Relaxed structures: TiW2HfSi4

Biaxial strain was applied to TiW2HfSi4 in the (001) plane. Positive strain is tensile. Indices refer to the conventional cell of the ordered crystal (Pmm2). On the hexagonal axes of the simpler crystal in which Ti and Hf aren't told apart, (001) is of the type {10-10}. The atoms and the rest of the lattice relaxed, so that the only stress is the imposed one.

TiW2HfSi4 (Pmm2), -1.2% biaxial strain in the (001) plane, relaxed in LDA (VASP):
{"group": "Pmm2", "cell": {"a": 2.933, "b": 7.82, "c": 5.183}, "sites": [["Hf", "1a", 0, 0, 0.9658], ["Si", "2g", 0, 0.2582, 0.627], ["Si", "2h", 0.5, 0.2628, 0.144], ["Ti", "1c", 0.5, 0, 0.4661], ["W", "1b", 0, 0.5, 0.9643], ["W", "1d", 0.5, 0.5, 0.4677]]}

TiW2HfSi4 (Pmm2), +1.2% biaxial strain in the (001) plane, relaxed in LDA (VASP):
{"group": "Pmm2", "cell": {"a": 3.004, "b": 8.01, "c": 5.06}, "sites": [["Hf", "1a", 0, 0, 0.9703], ["Si", "2g", 0, 0.2594, 0.6242], ["Si", "2h", 0.5, 0.2639, 0.1393], ["Ti", "1c", 0.5, 0, 0.47], ["W", "1b", 0, 0.5, 0.9678], ["W", "1d", 0.5, 0.5, 0.471]]}

TiW2HfSi4 (Pmm2), +2.4% biaxial strain in the (001) plane, relaxed in LDA (VASP):
{"group": "Pmm2", "cell": {"a": 3.04, "b": 8.105, "c": 5.0}, "sites": [["Hf", "1a", 0, 0, 0.9724], ["Si", "2g", 0, 0.2598, 0.623], ["Si", "2h", 0.5, 0.2644, 0.1372], ["Ti", "1c", 0.5, 0, 0.4717], ["W", "1b", 0, 0.5, 0.9691], ["W", "1d", 0.5, 0.5, 0.4724]]}

TiW2HfSi4 (Pmm2), +2.4% biaxial strain in the (001) plane, other dimensions held, relaxed in LDA (VASP):
{"group": "Pmm2", "cell": {"a": 3.04, "b": 8.105, "c": 5.115}, "sites": [["Hf", "1a", 0, 0, 0.9698], ["Si", "2g", 0, 0.2611, 0.6248], ["Si", "2h", 0.5, 0.2653, 0.139], ["Ti", "1c", 0.5, 0, 0.47], ["W", "1b", 0, 0.5, 0.9679], ["W", "1d", 0.5, 0.5, 0.4708]]}
